HfVPt2S8 (P2/m)

This crystal was built from HfZrPt2S8 (P2/m; itself made from ZrS2 by substitution) by replacing Zr by Ti, then replacing Ti by V.

The geometry is from rev-vdW-DF2 (VASP, 500 eV cutoff) under symmetry constraints. Single-point runs followed with r2SCAN+D3(BJ) (VASP).

Computing times, on virtual CPUs of a shared Intel Xeon server
Method | k-points | One run
rev-vdW-DF2 (VASP) | 4×9×4 | 3.8 min on 12 CPUs
r2SCAN+D3(BJ) (VASP) | 4×9×4 | 35 min on 8 CPUs
rMS-RPBEl (VASP) | 4×9×4 | 19 min on 8 CPUs
One run is the wall time to compute the 12-atom cell from scratch, at fixed geometry with those k-points, plus any analysis of its bands, orbitals and charges, which differs between methods.

A machine-learned potential finds that this structure, once disturbed, distorts and gains at least 10 meV per atom. The formation energy's elemental references include the S8 molecule. The density of states is a broadened average over interpolated bands, and can be 20% or more from the value at the Fermi level itself. The spins were started parallel, and another order may lie lower.

Property | rev-vdW-DF2 | r2SCAN+D3(BJ)
Formation energy (eV/atom) | −0.822 | n/a
Spin moment per atom (μB) | 0.09 | 0.09
Volume per atom (Å³) | 19.31 | n/a
Density of states within 0.4 eV of E_F (states/eV per atom) | 0.42 | 0.35

It has no band gap in rev-vdW-DF2, and the states at the Fermi level are mainly V d and S p. The hybrid HSE06+D3(BJ) in the program VASP has no result, as it failed a test of convergence.

The crystal is monoclinic (P2/m). Its primitive cell in JSON:
{"lattice_angstrom": [[-0.4588, 0.0, 7.9585], [0.0, -3.5244, 0.0], [8.2592, 0.0, 0.0045]], "species": ["S", "S", "S", "S", "S", "S", "S", "S", "V", "Hf", "Pt", "Pt"], "fractional": [[0.4594, 0.5, 0.3015], [0.7941, 0.0, 0.463], [0.7257, 0.0, 0.0436], [0.0517, 0.5, 0.2195], [0.9483, 0.5, 0.7805], [0.2743, 0.0, 0.9564], [0.2059, 0.0, 0.537], [0.5406, 0.5, 0.6985], [0.0, 0.5, 0.5], [0.5, 0.5, 0.0], [0.744, 0.0, 0.7485], [0.256, 0.0, 0.2515]]}